Computed properties of AlIn3Ga4O12 (P-3m1)

AlIn3Ga4O12 was derived from InGaS3 (P63/mmc; itself made from InGaO3 by substitution) by replacing S by O, then replacing 25% of the In by Al in an ordered pattern. Its cell repeats the parent's along one axis only, so it is a superlattice, whose gap and energy can be far from those of a well-mixed alloy.

How was it computed?
Structure relaxed by PBE in the program VASP. Also run on that structure: the hybrid HSE06@PBE (GPAW).

Computing times, on virtual CPUs of a shared server
Method | k-points | One run
PBE (VASP) | 7×7×1 | not given
HSE06@PBE (GPAW) | 4×4×1 | 3 min on 4 CPUs
One run is the wall time to compute the 20-atom cell from scratch, at fixed geometry with those k-points, plus any analysis of its bands, orbitals and charges, which differs between methods.

The HSE06@PBE k-mesh misses a band edge, which was reached by a step of 0.08 eV along the PBE bands.

Where are the atoms?
{"space_group": "P-3m1 (No. 164)", "abc_angstrom": [3.307, 3.307, 24.367], "angles": [90, 90, 120], "sites": [["O", "2d", 0.6667, 0.3333, 0.0355], ["O", "2d", 0.3333, 0.6667, 0.4549], ["O", "2d", 0.6667, 0.3333, 0.1998], ["O", "2d", 0.3333, 0.6667, 0.2901], ["O", "2c", 0, 0, 0.1171], ["O", "2c", 0, 0, 0.3725], ["Ga", "2d", 0.6667, 0.3333, 0.1175], ["Ga", "2d", 0.3333, 0.6667, 0.3725], ["Al", "1a", 0, 0, 0], ["In", "1b", 0, 0, 0.5], ["In", "2c", 0, 0, 0.245]]}

What is known of its stability?
At 0 K, the machine-learned potential MACE-MPA-0 finds no imaginary vibration in a supercell of 80 atoms.

What does the calculation predict?
Property | Method and value
Band gap (eV) | PBE gives 1.61, HSE06@PBE gives 3.13
Formation energy (eV/atom) | PBE gives −1.827
Volume per atom (Å³) | PBE gives 11.54

In PBE the gap is indirect; the valence edge is mainly O p; the conduction edge is mainly O s, Ga s and In s.